Relaxed structures: TiTa2W3

In TiTa2W3, every Ti atom was replaced by Nb, Mo or Hf. Each began in the structure of TiTa2W3, and the atoms and the lattice relaxed within its symmetry.

TiTa2W3 (Amm2), relaxed in PBEsol:
{"group": "Amm2", "cell": {"a": 3.17, "b": 4.542, "c": 13.56}, "sites": [["Ta", "2b", 0.5, 0, 0.4994], ["Ta", "2b", 0.5, 0, 0.8311], ["Ti", "2a", 0, 0, 0.0045], ["W", "2a", 0, 0, 0.3313], ["W", "2a", 0, 0, 0.6646], ["W", "2b", 0.5, 0, 0.169]]}

NbTa2W3 (Amm2), relaxed in PBEsol:
{"group": "Amm2", "cell": {"a": 3.192, "b": 4.555, "c": 13.615}, "sites": [["Nb", "2a", 0, 0, 0.0027], ["Ta", "2b", 0.5, 0, 0.5001], ["Ta", "2b", 0.5, 0, 0.8311], ["W", "2a", 0, 0, 0.33], ["W", "2a", 0, 0, 0.6671], ["W", "2b", 0.5, 0, 0.169]]}

MoTa2W3 (Amm2), relaxed in PBEsol:
{"group": "Amm2", "cell": {"a": 3.183, "b": 4.505, "c": 13.52}, "sites": [["Mo", "2a", 0, 0, 0.0023], ["Ta", "2b", 0.5, 0, 0.5002], ["Ta", "2b", 0.5, 0, 0.8337], ["W", "2a", 0, 0, 0.3306], ["W", "2a", 0, 0, 0.667], ["W", "2b", 0.5, 0, 0.1663]]}

HfTa2W3 (Amm2), relaxed in PBEsol:
{"group": "Amm2", "cell": {"a": 3.201, "b": 4.635, "c": 13.719}, "sites": [["Hf", "2a", 0, 0, 0.0037], ["Ta", "2b", 0.5, 0, 0.4996], ["Ta", "2b", 0.5, 0, 0.8271], ["W", "2a", 0, 0, 0.3307], ["W", "2a", 0, 0, 0.6656], ["W", "2b", 0.5, 0, 0.1732]]}

HfTa2W3 (Amm2), held on the lattice of TiTa2W3, relaxed in r2SCAN:
{"group": "Amm2", "cell": {"a": 3.195, "b": 4.567, "c": 13.634}, "sites": [["Hf", "2a", 0, 0, 0.0036], ["Ta", "2b", 0.5, 0, 0.4993], ["Ta", "2b", 0.5, 0, 0.8278], ["W", "2a", 0, 0, 0.331], ["W", "2a", 0, 0, 0.6655], ["W", "2b", 0.5, 0, 0.1728]]}

HfTa2W3 (Amm2), held on the lattice of TiTa2W3, relaxed in PBEsol:
{"group": "Amm2", "cell": {"a": 3.17, "b": 4.541, "c": 13.56}, "sites": [["Hf", "2a", 0, 0, 0.0032], ["Ta", "2b", 0.5, 0, 0.4996], ["Ta", "2b", 0.5, 0, 0.8281], ["W", "2a", 0, 0, 0.331], ["W", "2a", 0, 0, 0.6658], ["W", "2b", 0.5, 0, 0.1723]]}
